Hexagonal ScMn3Rh3P4 from first principles

The starting structure is a calculated one, made by putting other elements into a structure from the Materials Project or the Crystallography Open Database and relaxing it with the learned potential PET-OMat.

Structure relaxed by PBEsol in the program Quantum ESPRESSO. Also run on that structure: r2SCAN (VASP). Relaxed separately: the machine-learned potential PET-OMat-S.

Computing times, on virtual CPUs of a shared Intel Xeon server
Method | k-points | One run
PBEsol (Quantum ESPRESSO) | 6×6×10 | 4.6 min on 8 CPUs
r2SCAN (VASP) | 6×6×10 | not given
TM (VASP) | 6×6×10 | not given
PET-OMat-S | n/a | under 1 s on 1 CPU
PBEsol+DMFT (w2dynamics) | 12×8×8 | not given
One run is the wall time to compute the 11-atom cell from scratch, at fixed geometry with those k-points, plus any analysis of its bands, orbitals and charges, which differs between methods. DMFT's k-points and times are for primitive cells, which can have fewer atoms, and one run covers its bands and all the iterations of its loop.

The formation energy's elemental references include antiferromagnetic fcc Mn and orthorhombic P. The spins were started parallel, and another order may lie lower.

Method | Formation energy (eV/atom) | Spin moment per atom (μB) | Volume per atom (Å³) | Bulk modulus (GPa)
PBEsol | −0.905 | 0.20 | 12.58 | n/a
PET-OMat-S | −0.825 | n/a | 13.27 | 154
r2SCAN | n/a | 0.56 | n/a | n/a

It has no band gap in PBEsol, and the states at the Fermi level are mainly Mn d. Dynamical mean-field theory (PBEsol+DMFT in w2dynamics; U = 6 eV and J = 0.76 eV on Mn d; U = 4.5 eV and J = 0.67 eV on Rh d; a static U of 2 eV on P p) describes the paramagnet at 600 K. Such results depend on U and J, and some true Mott insulators stay metals. The paramagnet is a metal whose quasiparticles are damped, so its mass enhancement is rough. It has a mass enhancement of 1.9 and unscreened d moments of up to 0.8 μB.

At 0 K, PET-OMat-S finds no imaginary vibration in a supercell of 22 atoms.

The crystal is hexagonal (P-6m2). Its primitive cell in JSON:
{"lattice_angstrom": [[6.7349, 0.0, 0.0], [-3.3675, 5.8326, 0.0], [0.0, 0.0, 3.522]], "species": ["P", "P", "P", "P", "Sc", "Mn", "Mn", "Mn", "Rh", "Rh", "Rh"], "fractional": [[0.3333, 0.6667, 0.0], [0.8039, 0.1961, 0.5], [0.3922, 0.1961, 0.5], [0.8039, 0.6078, 0.5], [0.0, 0.0, 0.0], [0.5394, 0.4606, 0.0], [0.9212, 0.4606, 0.0], [0.5394, 0.0788, 0.0], [0.1951, 0.8049, 0.5], [0.6099, 0.8049, 0.5], [0.1951, 0.3901, 0.5]]}